Relaxed structures: Y6LiCu11Sn3Ge9

A second Li atom was put on Cu sites at different distances from the first, in Li-doped Y2Cu4SnGe3. All runs used one cell of 30 atoms, in which the atoms and the lattice relaxed.

Y6LiCu11Sn3Ge9 (P2), relaxed in r2SCAN:
{"group": "P2", "cell": {"a": 5.826, "b": 10.398, "c": 9.211, "beta": 108.06}, "sites": [["Cu", "1a", 0, 0.3496, 0], ["Cu", "1b", 0, 0.001, 0.5], ["Cu", "1d", 0.5, 0.0001, 0.5], ["Cu", "2e", 0.1654, 0.0004, 0.8314], ["Cu", "2e", 0.1679, 0.6477, 0.3306], ["Cu", "2e", 0.3286, 0.3524, 0.6637], ["Cu", "2e", 0.3348, 0.0018, 0.1685], ["Ge", "1a", 0, 0.1258, 0], ["Ge", "1b", 0, 0.4992, 0.5], ["Ge", "1c", 0.5, 0.8738, 0], ["Ge", "2e", 0.1675, 0.8726, 0.334], ["Ge", "2e", 0.3318, 0.4933, 0.1686], ["Ge", "2e", 0.3322, 0.1282, 0.6653], ["Li", "1c", 0.5, 0.6457, 0], ["Sn", "1d", 0.5, 0.5012, 0.5], ["Sn", "2e", 0.167, 0.5001, 0.8339], ["Y", "1a", 0, 0.7758, 0], ["Y", "1c", 0.5, 0.2265, 0], ["Y", "2e", 0.1669, 0.2312, 0.3316], ["Y", "2e", 0.3308, 0.7728, 0.6642]]}

Y6LiCu11Sn3Ge9 (P2), relaxed in PBEsol:
{"group": "P2", "cell": {"a": 5.789, "b": 10.303, "c": 9.149, "beta": 108.11}, "sites": [["Cu", "1a", 0, 0.3493, 0], ["Cu", "1b", 0, 0.001, 0.5], ["Cu", "1d", 0.5, 0.0001, 0.5], ["Cu", "2e", 0.1661, 0.0002, 0.8317], ["Cu", "2e", 0.1673, 0.6481, 0.3306], ["Cu", "2e", 0.3287, 0.3521, 0.6638], ["Cu", "2e", 0.3351, 0.0015, 0.1683], ["Ge", "1a", 0, 0.1251, 0], ["Ge", "1b", 0, 0.4997, 0.5], ["Ge", "1c", 0.5, 0.8737, 0], ["Ge", "2e", 0.1673, 0.8733, 0.3339], ["Ge", "2e", 0.3317, 0.4938, 0.1683], ["Ge", "2e", 0.3323, 0.1277, 0.6655], ["Li", "1c", 0.5, 0.6463, 0], ["Sn", "1d", 0.5, 0.5014, 0.5], ["Sn", "2e", 0.1683, 0.5005, 0.8345], ["Y", "1a", 0, 0.7738, 0], ["Y", "1c", 0.5, 0.2283, 0], ["Y", "2e", 0.1668, 0.2326, 0.3317], ["Y", "2e", 0.3309, 0.7711, 0.6641]]}

Y6LiCu11Sn3Ge9 (P2), relaxed in r2SCAN+D3(BJ)-ATM:
{"group": "P2", "cell": {"a": 5.8, "b": 10.353, "c": 9.17, "beta": 108.07}, "sites": [["Cu", "1a", 0, 0.3497, 0], ["Cu", "1b", 0, 0.001, 0.5], ["Cu", "1d", 0.5, 0.0001, 0.5], ["Cu", "2e", 0.1657, 0.0003, 0.8316], ["Cu", "2e", 0.168, 0.6478, 0.3305], ["Cu", "2e", 0.3284, 0.3524, 0.6637], ["Cu", "2e", 0.3349, 0.0016, 0.1683], ["Ge", "1a", 0, 0.1259, 0], ["Ge", "1b", 0, 0.4995, 0.5], ["Ge", "1c", 0.5, 0.8732, 0], ["Ge", "2e", 0.1674, 0.8726, 0.334], ["Ge", "2e", 0.3321, 0.4938, 0.1685], ["Ge", "2e", 0.3322, 0.1283, 0.6654], ["Li", "1c", 0.5, 0.6458, 0], ["Sn", "1d", 0.5, 0.5011, 0.5], ["Sn", "2e", 0.1676, 0.5004, 0.8341], ["Y", "1a", 0, 0.7745, 0], ["Y", "1c", 0.5, 0.2274, 0], ["Y", "2e", 0.167, 0.2318, 0.3316], ["Y", "2e", 0.331, 0.7718, 0.6644]]}

Y6Li2Cu10Sn3Ge9 (P1), close pair, relaxed in r2SCAN:
30
Lattice="4.1386 4.1037 0.0002 -8.2876 4.1142 0 0.0001 0.0002 10.4349" pbc="T T T"
Cu 0 0 0.029
Cu -2.086 2.068 0.011
Cu 2.069 2.052 0.011
Cu -4.131 4.101 0.029
Cu -0.018 4.118 0.029
Cu -2.063 6.15 0.011
Ge -6.207 4.106 1.318
Ge -2.075 4.109 1.347
Ge 2.058 4.112 1.318
Y 0.005 2.039 2.388
Y -4.144 2.057 2.435
Y -4.154 6.179 2.388
Cu -6.189 4.101 3.643
Cu 2.039 4.116 3.643
Cu -2.075 4.109 3.675
Ge 0 0 5.091
Ge -4.143 4.087 5.147
Ge -0.006 4.131 5.147
Sn -2.068 2.053 5.226
Sn 2.069 2.052 5.198
Sn -2.08 6.164 5.226
Li 0.019 2.023 6.739
Li -4.168 6.196 6.738
Cu -4.143 2.058 6.764
Y -6.193 4.099 8.12
Y -2.074 4.109 8.082
Y 2.045 4.119 8.12
Ge -4.144 2.058 9.109
Ge -0.009 2.059 9.12
Ge -4.139 6.159 9.12

Y6Li2Cu10Sn3Ge9 (P1), close pair, relaxed in PBEsol:
30
Lattice="4.1106 4.0788 -0.0002 -8.227 4.0845 0 -0.0002 -0.0004 10.3354" pbc="T T T"
Cu 0 0 0.023
Cu 2.055 2.039 0.005
Cu -2.066 2.055 0.009
Cu -4.099 4.076 0.025
Cu -0.017 4.087 0.025
Cu -2.05 6.109 0.009
Ge -6.162 4.078 1.298
Ge -2.058 4.082 1.33
Ge 2.046 4.086 1.298
Y -4.114 2.042 2.425
Y 0.006 2.026 2.382
Y -4.122 6.137 2.382
Cu -6.14 4.073 3.606
Cu -2.059 4.081 3.64
Cu 2.024 4.091 3.605
Ge 0 0 5.046
Ge -4.113 4.06 5.11
Ge -0.003 4.102 5.109
Sn -2.046 2.039 5.183
Sn 2.055 2.04 5.155
Sn -2.071 6.124 5.182
Li 0.021 2.007 6.678
Cu -0.003 6.119 6.703
Li -4.138 6.156 6.678
Y -6.147 4.069 8.019
Y -2.059 4.081 7.985
Y 2.03 4.094 8.019
Ge -4.114 2.042 9.03
Ge -0.008 2.045 9.031
Ge -4.109 6.118 9.031

Y6Li2Cu10Sn3Ge9 (P1), close pair, relaxed in r2SCAN+D3(BJ)-ATM:
30
Lattice="4.1202 4.0869 -0.0002 -8.2495 4.0962 0.0001 -0.0003 -0.0002 10.3803" pbc="T T T"
Cu 0 0 0.026
Cu 2.06 2.044 0.008
Cu -2.073 2.059 0.009
Cu -4.113 4.085 0.026
Cu -0.017 4.096 0.026
Cu -2.056 6.126 0.009
Ge -6.179 4.09 1.312
Ge -2.065 4.092 1.339
Ge 2.05 4.095 1.312
Y -4.125 2.048 2.427
Y 0.005 2.031 2.385
Y -4.134 6.153 2.384
Cu -6.159 4.085 3.627
Cu 2.03 4.098 3.628
Cu -2.064 4.091 3.657
Ge 0 0 5.077
Ge -4.124 4.071 5.129
Ge -0.006 4.112 5.128
Sn -2.056 2.045 5.201
Sn 2.06 2.044 5.179
Sn -2.074 6.138 5.201
Li 0.018 2.016 6.703
Cu -0.005 6.134 6.73
Li -4.147 6.167 6.704
Y -2.065 4.091 8.025
Y -6.167 4.083 8.058
Y 2.037 4.1 8.057
Ge -0.009 2.049 9.066
Ge -4.121 6.133 9.067
Ge -0.005 6.134 9.064

Y6Li2Cu10Sn3Ge9 (P2), far pair, relaxed in r2SCAN:
{"group": "P2", "cell": {"a": 5.829, "b": 10.432, "c": 9.215, "beta": 108.04}, "sites": [["Cu", "1a", 0, 0.348, 0], ["Cu", "1b", 0, 0.0011, 0.5], ["Cu", "2e", 0.1648, 0.0002, 0.8311], ["Cu", "2e", 0.1662, 0.6465, 0.3294], ["Cu", "2e", 0.329, 0.3535, 0.6645], ["Cu", "2e", 0.3367, 0.0019, 0.173], ["Ge", "1a", 0, 0.1243, 0], ["Ge", "1b", 0, 0.4988, 0.5], ["Ge", "1c", 0.5, 0.8756, 0], ["Ge", "2e", 0.1648, 0.8705, 0.3333], ["Ge", "2e", 0.3294, 0.1301, 0.6667], ["Ge", "2e", 0.3316, 0.4931, 0.1685], ["Li", "1c", 0.5, 0.647, 0], ["Li", "1d", 0.5, 0.0008, 0.5], ["Sn", "1d", 0.5, 0.5016, 0.5], ["Sn", "2e", 0.168, 0.5, 0.8355], ["Y", "1a", 0, 0.777, 0], ["Y", "1c", 0.5, 0.2255, 0], ["Y", "2e", 0.1654, 0.2335, 0.3305], ["Y", "2e", 0.3307, 0.771, 0.6649]]}

Y6Li2Cu10Sn3Ge9 (P2), far pair, relaxed in PBEsol:
{"group": "P2", "cell": {"a": 5.795, "b": 10.324, "c": 9.158, "beta": 108.1}, "sites": [["Cu", "1a", 0, 0.3478, 0], ["Cu", "1b", 0, 0.001, 0.5], ["Cu", "2e", 0.1655, 0.9999, 0.8314], ["Cu", "2e", 0.1661, 0.6468, 0.3296], ["Cu", "2e", 0.3289, 0.3531, 0.6644], ["Cu", "2e", 0.3369, 0.0016, 0.1725], ["Ge", "1a", 0, 0.1235, 0], ["Ge", "1b", 0, 0.4995, 0.5], ["Ge", "1c", 0.5, 0.8755, 0], ["Ge", "2e", 0.1649, 0.8715, 0.3334], ["Ge", "2e", 0.3296, 0.1292, 0.6666], ["Ge", "2e", 0.3315, 0.4936, 0.1682], ["Li", "1c", 0.5, 0.6474, 0], ["Li", "1d", 0.5, 0.0008, 0.5], ["Sn", "1d", 0.5, 0.5016, 0.5], ["Sn", "2e", 0.1692, 0.5003, 0.8359], ["Y", "1a", 0, 0.7746, 0], ["Y", "1c", 0.5, 0.2277, 0], ["Y", "2e", 0.1653, 0.2349, 0.3305], ["Y", "2e", 0.3307, 0.7692, 0.6649]]}

Y6Li2Cu10Sn3Ge9 (P2), far pair, relaxed in r2SCAN+D3(BJ)-ATM:
{"group": "P2", "cell": {"a": 5.803, "b": 10.385, "c": 9.174, "beta": 108.04}, "sites": [["Cu", "1a", 0, 0.3482, 0], ["Cu", "1b", 0, 0.001, 0.5], ["Cu", "2e", 0.1652, 0.0001, 0.8312], ["Cu", "2e", 0.1662, 0.6466, 0.3295], ["Cu", "2e", 0.3288, 0.3534, 0.6646], ["Cu", "2e", 0.3369, 0.0018, 0.1728], ["Ge", "1a", 0, 0.1243, 0], ["Ge", "1b", 0, 0.499, 0.5], ["Ge", "1c", 0.5, 0.875, 0], ["Ge", "2e", 0.1651, 0.8707, 0.3334], ["Ge", "2e", 0.3296, 0.13, 0.6665], ["Ge", "2e", 0.3319, 0.4936, 0.1683], ["Li", "1c", 0.5, 0.6471, 0], ["Li", "1d", 0.5, 0.0007, 0.5], ["Sn", "1d", 0.5, 0.5015, 0.5], ["Sn", "2e", 0.1685, 0.5003, 0.8357], ["Y", "1a", 0, 0.7756, 0], ["Y", "1c", 0.5, 0.2265, 0], ["Y", "2e", 0.1657, 0.234, 0.3306], ["Y", "2e", 0.3309, 0.7701, 0.6651]]}

Y2Cu4SnGe3 (P2), relaxed in r2SCAN:
{"group": "P2", "cell": {"a": 5.822, "b": 10.373, "c": 9.214, "beta": 108.21}, "sites": [["Cu", "1a", 0, 0.3526, 0], ["Cu", "1b", 0, 0.0003, 0.5], ["Cu", "1c", 0.5, 0.6474, 0], ["Cu", "1d", 0.5, 0.9997, 0.5], ["Cu", "2e", 0.1665, 0.6473, 0.3334], ["Cu", "2e", 0.1666, 0.9997, 0.8333], ["Cu", "2e", 0.3333, 0.0003, "1/6"], ["Cu", "2e", 0.3336, 0.3525, 0.6668], ["Ge", "1a", 0, 0.1276, 0], ["Ge", "1b", 0, 0.4991, 0.5], ["Ge", "1c", 0.5, 0.8724, 0], ["Ge", "2e", 0.1667, 0.8724, 0.3333], ["Ge", "2e", 0.3332, 0.4994, "1/6"], ["Ge", "2e", 0.3333, 0.1276, 0.6667], ["Sn", "1d", 0.5, 0.5006, 0.5], ["Sn", "2e", 0.1668, 0.5005, 0.8333], ["Y", "1a", 0, 0.7713, 0], ["Y", "1c", 0.5, 0.229, 0], ["Y", "2e", 0.1666, 0.229, 0.3333], ["Y", "2e", 0.3334, 0.7713, 0.6667]]}

Y2Cu4SnGe3 (P2), relaxed in PBEsol:
{"group": "P2", "cell": {"a": 5.79, "b": 10.275, "c": 9.159, "beta": 108.24}, "sites": [["Cu", "1a", 0, 0.3522, 0], ["Cu", "1b", 0, 0.0003, 0.5], ["Cu", "1c", 0.5, 0.6477, 0], ["Cu", "1d", 0.5, 0.9997, 0.5], ["Cu", "2e", 0.1666, 0.6477, 0.3334], ["Cu", "2e", 0.1667, 0.9997, 0.8333], ["Cu", "2e", 0.3333, 0.0003, 0.1667], ["Cu", "2e", 0.3335, 0.3522, 0.6667], ["Ge", "1a", 0, 0.1269, 0], ["Ge", "1b", 0, 0.4992, 0.5], ["Ge", "1c", 0.5, 0.8731, 0], ["Ge", "2e", 0.1667, 0.8731, 0.3333], ["Ge", "2e", 0.3333, 0.4993, "1/6"], ["Ge", "2e", 0.3334, 0.1269, 0.6667], ["Sn", "1d", 0.5, 0.5006, 0.5], ["Sn", "2e", 0.1667, 0.5006, 0.8333], ["Y", "1a", 0, 0.7696, 0], ["Y", "1c", 0.5, 0.2305, 0], ["Y", "2e", 0.1666, 0.2306, 0.3333], ["Y", "2e", 0.3334, 0.7696, 0.6667]]}
